Relaxed structures: TaNbO4

In TaNbO4 at 5 GPa, every Nb atom was replaced by V or W. Each began in the structure of TaNbO4, and the atoms and the lattice relaxed at 5 GPa within its symmetry.

TaVO4 (Cmmm), at 5 GPa, spin-polarized, relaxed in PBEsol (VASP):
{"group": "Cmmm", "cell": {"a": 6.513, "b": 6.602, "c": 2.977}, "sites": [["O", "4h", 0.1971, 0, 0.5], ["O", "4i", 0, 0.2995, 0], ["Ta", "2c", 0, 0.5, 0.5], ["V", "2a", 0, 0, 0]]}

TaWO4 (Cmmm), at 5 GPa, relaxed in PBEsol (VASP):
{"group": "Cmmm", "cell": {"a": 6.971, "b": 7.011, "c": 2.742}, "sites": [["O", "4g", 0.2183, 0.5, 0], ["O", "4j", 0, 0.2147, 0.5], ["Ta", "2c", 0, 0.5, 0.5], ["W", "2a", 0, 0, 0]]}
